Computed properties of InPdAlF6 (P312)

InPdAlF6 was derived from InNiAlF6 (P312) by replacing Ni by Pd.

VASP relaxed the cell in r2SCAN, with PBE PAW potentials (F, Al, Pd, In_d), a 520 eV cutoff, Gaussian smearing of 0.1 eV. That geometry also served for RPA@r2SCAN (VASP). A copy was also relaxed with PBEsol (VASP) and vdW-DF2 (VASP).

Computing times, on virtual CPUs of a shared Intel Xeon server
Method | k-points | One run
r2SCAN (VASP) | 7×7×5 | not given
r2SCAN (GPAW) | 7×7×5 | 96 s on 6 CPUs
PBEsol (VASP) | 7×7×5 | not given
vdW-DF2 (VASP) | 7×7×5 | not given
rSCAN (VASP) | 7×7×5 | not given
RPA@r2SCAN (VASP) | n/a | not given
PBEsol+DMFT (w2dynamics) | 8×8×8 | not given
One run is the wall time to compute the 9-atom cell from scratch, at fixed geometry with those k-points, plus any analysis of its bands, orbitals and charges, which differs between methods. The RPA's time for a cell covers about twenty starts of its program, on the primitive cell and several k-meshes, which count as one run. DMFT's k-points and times are for primitive cells, which can have fewer atoms, and one run covers its bands and all the iterations of its loop.

The cell's proportions changed by 33% as it relaxed. Relaxed with r2SCAN (GPAW) in place of r2SCAN (VASP), this cell has a mean distance from the Ni site to its 6 nearest neighbours of 2.47 Å in place of 2.43 Å, so its geometry is uncertain. The RPA's numerical error is about 5 meV per atom in a crystal with a clear gap and 15 in one without (40 in a magnetic metal), or at times three times that, so it doesn't resolve smaller differences. vdW-DF2 is the second nonlocal van der Waals functional, made for molecules. The density of states is a broadened average over interpolated bands, and can be 20% or more from the value at the Fermi level itself. A review of the runs doubts the band gap, density of states, formation energy and volume per atom from PBEsol (VASP), vdW-DF2 (VASP), r2SCAN (VASP) and rSCAN (VASP), as a missing or small moment may come from starting with too little spin, or none. A review of the runs doubts the band gap from PBEsol+DMFT (w2dynamics), as the result may owe much to the strain of another method's geometry.

The crystal is trigonal (P312). Its primitive cell in POSCAR format:
InPdAlF6
1.0
5.393 0 0
-2.6965 4.6705 0
0 0 4.7011
F Al Pd In
6 1 1 1
Direct
0.4205 0.0382 0.7667
0.9618 0.3823 0.7667
0.6177 0.5795 0.7667
0.9618 0.5795 0.2333
0.6177 0.0382 0.2333
0.4205 0.3823 0.2333
0.6667 0.3333 0
0 0 0
0.3333 0.6667 0.5

Property | r2SCAN | PBEsol | RPA@r2SCAN | vdW-DF2
Formation energy (eV/atom) | −2.486 | −2.217 | −2.386 | −2.576
Volume per atom (Å³) | 13.16 | 13.57 | n/a | 15.38
Density of states at E_F (states/eV per atom) | 0.91 | 0.86 | n/a | 1.00

It has no band gap in r2SCAN, and the states at the Fermi level are mainly Pd d. The hybrid HSE06 in the program VASP has no result, as it failed a test of convergence. The machine-learned potential MACE-MPA-0 has no result, as it relaxes the crystal to another structure. Dynamical mean-field theory (PBEsol+DMFT in w2dynamics; U = 5.2 eV and J = 0.7 eV on Pd d; a static U of 12 eV on F p) describes the paramagnet at 600 K. Such results depend on U and J, and some true Mott insulators stay metals. The paramagnet is a metal whose carriers scatter off the localised d electrons of Pd, so no mass enhancement is given. It has unscreened d moments of up to 1.0 μB.